Computed properties of Cu2FeAlO4 (P-3m1)

The starting structure is a calculated one from the Open Quantum Materials Database.

Method
We optimised the atoms and lattice with plane-wave PBEsol in VASP, keeping the symmetry. We then ran r2SCAN (VASP) on the result. For comparison we relaxed it with the machine-learned potential PET-OMat-S.

Computing times, on virtual CPUs of a shared Intel Xeon server
Method | k-points | One run
PBEsol (VASP) | 16×16×4 | 2.1 min on 4 CPUs
MS-B86bl (VASP) | 16×16×4 | 58 min on 4 CPUs
r2SCAN (VASP) | 16×16×4 | 19 min on 4 CPUs
HSE06 (VASP) | 9×9×2 | 23 min on 16 CPUs
PET-OMat-S | n/a | under 1 s on 1 CPU
One run is the wall time to compute the 8-atom cell from scratch, at fixed geometry with those k-points, plus any analysis of its bands, orbitals and charges, which differs between methods.

PBEsol often misses the gap of magnetic compounds like this one. The density of states is a broadened average over interpolated bands, and can be 20% or more from the value at the Fermi level itself. The spins were started parallel, and another order may lie lower. A review of the runs doubts the spin moment per atom, band gap, density of states and formation energy from r2SCAN (VASP), as the run may have ended in a false, metastable or unconverged electronic or spin state.

Structure
The crystal is trigonal, P-3m1 (No. 164), with a = 2.822 Å, c = 11.376 Å. Its sites are O 2d (1/3, 2/3, 0.0893), 2d (1/3, 2/3, 0.4144); Al 1b (0, 0, 1/2); Fe 1a (0, 0, 0); Cu 2d (1/3, 2/3, 0.2504).

Properties
Formation energy (eV/atom): PBEsol gives −1.577
Spin moment per atom (μB): PBEsol gives 0.12, r2SCAN gives 0.33
Volume per atom (Å³): PBEsol gives 9.81, PET-OMat-S gives 10.45
Bulk modulus (GPa): PET-OMat-S gives 145
Density of states at E_F (states/eV per atom): PBEsol gives 0.45, r2SCAN gives 0.43

It has no band gap in PBEsol, and the states at the Fermi level are mainly Fe d. PBEsol+DMFT in the program w2dynamics has no result, as its moments came out too far above those with which the cell was relaxed.

Stability
At 0 K, PET-OMat-S finds no imaginary vibration in a supercell of 32 atoms.